Relaxed structures: SiO2

Films of SiO2 with (001) faces were cut to different thicknesses. Each has the bulk's composition, and bare surfaces. The in-plane lattice was held at the bulk's, and all atoms relaxed.

The (001) surface of SiO2 (C2/c), 3.4 Å film, relaxed in r2SCAN (VASP):
9
Lattice="4.8578 0 0 -2.4289 6.904 0 0 0 15.4904" pbc="T T F"
O 1.318 0.148 6.783
O 0.034 2.593 6.783
O 1.891 4.823 7.28
Si 0.676 1.371 7.745
Si 0.676 3.819 7.745
Si -1.753 5.826 7.745
O -0.538 4.823 8.21
O 0.034 0.148 8.708
O 1.318 2.593 8.708

The (001) surface of SiO2 (C2/c), 10.3 Å film, relaxed in r2SCAN (VASP):
27
Lattice="4.8578 0 0 -2.4289 6.904 0 0 0 22.3398" pbc="T T F"
O 3.818 2.234 6.647
O 0.936 0.307 7.085
O 0.351 5.227 7.45
Si -0.033 1.627 7.622
Si -1.111 5.789 7.556
O 1.118 2.689 8.201
O 2.749 4.806 8.259
Si 1.229 4.242 8.46
O 4.257 0.891 9.015
O 0.762 4.629 9.956
Si 3.734 1.269 10.481
O 2.226 0.727 10.701
O 3.745 2.885 10.698
Si -0.181 4.112 11.17
O -0.203 0.592 11.639
O -1.113 5.338 11.642
Si 1.305 0.05 11.859
O 0.762 3.594 12.384
O 1.829 0.428 13.324
Si 1.229 3.982 13.879
O 2.749 3.417 14.08
O 1.118 5.534 14.139
Si -0.033 6.596 14.717
Si 3.746 2.434 14.784
O 0.351 2.997 14.89
O 3.365 1.013 15.254
O -1.04 5.989 15.693

The (001) surface of SiO2 (C2/c), 13.7 Å film, relaxed in r2SCAN (VASP):
36
Lattice="4.8578 0 0 -2.4289 6.904 0 0 0 25.7646" pbc="T T F"
O 3.78 2.256 6.645
O 0.877 0.306 7.117
O 0.296 5.232 7.501
Si -0.09 1.637 7.633
Si -1.169 5.789 7.591
O 1.062 2.689 8.229
O 2.693 4.807 8.298
Si 1.174 4.24 8.504
O 4.168 0.909 9.016
O 0.723 4.612 10.006
Si 3.653 1.279 10.486
O 2.134 0.755 10.698
O 3.703 2.883 10.737
Si -0.221 4.1 11.227
O 4.555 0.542 11.623
O -1.155 5.342 11.659
Si 1.214 0.047 11.829
O 0.714 3.619 12.451
O 1.715 0.441 13.314
Si 1.215 4.013 13.935
O 2.732 3.519 14.142
O 1.155 5.622 14.106
Si 0.221 6.864 14.538
O 3.583 1.178 15.028
O 0.295 3.305 15.067
Si 3.634 2.781 15.279
O -0.723 6.352 15.758
O 3.118 3.151 16.748
Si -1.174 6.725 17.26
O 1.367 1.371 17.535
O 2.165 6.158 17.467
Si 2.519 2.423 18.131
Si 1.169 5.175 18.174
O -0.296 5.732 18.263
O 1.552 3.755 18.648
O 3.506 1.804 19.119
